Orthorhombic SmCo2Sn4 from first principles

The starting structure is that of CePd2Sn4 (Cmcm), with Ce replaced by Sm, and Pd replaced by Co.

VASP relaxed the atoms and the lattice in PBE, with PBE PAW potentials (Co, Sn_d, Sm_3), a 520 eV cutoff, Gaussian smearing of 0.1 eV and 5×5×5 k-points along the computed cell's own vectors. The spins are collinear and spin–orbit coupling is left out, so no moment has an orbital part. An atom's moment is the part within a sphere round it, so the atoms' moments needn't add up to the cell's. In a test, a search of spin orders like the one below ended with antiparallel spins for three in four known antiferromagnets, and with parallel ones for seven in eight ferromagnets.

Computing times, on virtual CPUs of a shared server
Method | k-points | Work | Runs | Total CPU time
PBE (VASP) | 5×5×5 | 1 cell of 14 atoms, relaxed | 5 | 11 h
A total includes any relaxation, mostly from another method's geometry, and further runs for band edges, spin states, other properties or references, whose cells and meshes can differ.

The 4f electrons of Sm are frozen in the core, as in Sm³⁺, so no computed moment includes theirs. By Hund's rules the free ion has 0.71 μB, from spin and orbit together, and a crystal's field can lower that. The PBE formation energy is against the pure elements, each relaxed by the same method, and has no fitted corrections. In a test on known compounds, such values lay typically 0.05 eV per atom from measured enthalpies, and over 0.18 in one case of ten. It doesn't show whether the crystal is stable against other compounds.

The crystal is orthorhombic, Cmcm (No. 63), with a = 16.103 Å, b = 6.201 Å, c = 5.819 Å. These and the sites are of the conventional cell, and the computed one has 14 atoms.

Element | Site | Position | Spin moment in PBE, without the 4f electrons of Sm (μB)
Co | 8e | 0.1676, 0, 0 | 0.25
Sn | 8g | 0.2926, 0.1657, 1/4 | −0.01
Sn | 8g | 0.0911, 0.2813, 1/4 | 0.00
Sm | 4c | 0, 0.2177, 3/4 | 0.00

Property | Method and value
Net spin moment of the 14-atom cell, without the 4f electrons of Sm | PBE gives 0.96 μB
Formation energy | PBE gives −0.316 eV/atom
Volume | PBE gives 20.75 Å³ per atom

In PBE the state given has parallel spins, and no gap or one of under 0.1 eV. Its spins started with sizes of 2.5 μB on Co. The crystal was first relaxed from a start with parallel spins, and two other patterns of signs were then tried at that geometry. The first state is the one given. The nearest other had no atom with a moment of 0.1 μB or more, with a net moment of 0.00 μB for this cell, and lay 2 meV per atom of Co above it. So small a difference leaves the true order open. The relaxation kept the symmetry of the atoms and their starting spins. Any distortions of under 0.02 Å were then averaged out.